Trigonal GeSc2Se2Te2 from first principles

GeSc2Se2Te2 was derived from GeBi2Se2Te2 (R-3m; itself made from GeSb2Te4 by substitution) by replacing Bi by Sc.

How was it computed?
The geometry is from rVV10 (our DFT code, 420 eV cutoff) under symmetry constraints.

Computing times, on virtual CPUs of a shared Intel Xeon (Granite Rapids) server
Method | k-points | One run
rVV10 (our DFT code) | 10×10×10 | 3.6 min on 1 CPU
One run is the wall time to compute the 7-atom cell from scratch, at fixed geometry with those k-points, plus any analysis of its bands, orbitals and charges, which differs between methods.

The cell's proportions changed by 25% as it relaxed. A machine-learned potential finds that this structure, once disturbed, distorts and gains at least 199 meV per atom. The density of states is a broadened average over interpolated bands, and can be 20% or more from the value at the Fermi level itself. The geometry comes from the rVV10 functional, which tends to make lattice constants too large, by up to about 3%.

What does the calculation predict?
Property | rVV10
Formation energy (eV/atom) | −0.314
Volume per atom (Å³) | 28.34
Density of states at E_F (states/eV per atom) | 0.81

It has no band gap in rVV10. Local-orbital LDA in the program SIESTA disagrees on the volume per atom, giving 25.26 Å³.

Where are the atoms?
The crystal is trigonal (R-3m). Its primitive cell in extended XYZ format, in Å:
7
Lattice="3.8718 0 0 -1.9359 -3.3531 0 0 2.2354 -15.2822" pbc="T T T"
Ge 0 0 0
Se 1.936 -1.118 -1.499
Se 0 0 -13.783
Te 1.936 1.118 -10.838
Te 0 -2.235 -4.444
Sc 1.936 -1.118 -9.142
Sc 0 0 -6.14